Li4LaNbN4 (P2/m)

Li4LaNbN4 was built from Li4YNbN4 (P2/m; itself made from Li2ZrN2 by substitution) by replacing Y by La.

VASP relaxed the cell in PBEsol, with PBE PAW potentials (Li_sv, N, Nb_sv, La), a 520 eV cutoff, Gaussian smearing of 0.02 eV. That geometry also served for the hybrid HSE03 (VASP). A copy was also relaxed with the machine-learned potential PET-OMat-S.

Computing times, on virtual CPUs of a shared server
Method | k-points | One run
PBEsol (VASP) | 5×7×4 | 2.3 min on 1 CPU
r2SCAN (VASP) | 5×7×4 | 6 min on 1 CPU
HSE03 (VASP) | 3×4×2 | 8.2 min on 2 CPUs
PET-OMat-S | n/a | under 1 s on 1 CPU
One run is the wall time to compute the 10-atom cell from scratch, at fixed geometry with those k-points, plus any analysis of its bands, orbitals and charges, which differs between methods.

A machine-learned potential finds that this structure, once disturbed, distorts and gains at least 70 meV per atom.

data_Li4LaNbN4
_symmetry_space_group_name_H-M 'P2/m'
_symmetry_Int_Tables_number 10
_cell_length_a 5.434
_cell_length_b 3.303
_cell_length_c 6.185
_cell_angle_alpha 90
_cell_angle_beta 92.55
_cell_angle_gamma 90
loop_
_atom_site_label
_atom_site_fract_x
_atom_site_fract_y
_atom_site_fract_z
Li1 0.6372 0.5 0.1356
Li2 0.4092 0 0.2809
N1 0.2187 0.5 0.1478
N2 0.2206 0 0.7318
La1 0 0.5 0.5
Nb1 0 0 0

Property | Method and value
Band gap (eV) | PBEsol gives 0.93, HSE03 gives 1.60
Formation energy (eV/atom) | PBEsol gives −0.936, PET-OMat-S gives −0.858
Volume per atom (Å³) | PBEsol gives 11.09, PET-OMat-S gives 11.50
Bulk modulus (GPa) | PET-OMat-S gives 96
Harmonic-mean electron mass (m_e) | PBEsol gives 0.513
Harmonic-mean hole mass (m_e) | PBEsol gives 0.50

In PBEsol the gap is direct; the valence edge is mainly N p; the conduction edge is mainly Nb d and N p.

At 0 K, PET-OMat-S finds it unstable, with imaginary vibration at the zone centre (down to 242i cm⁻¹).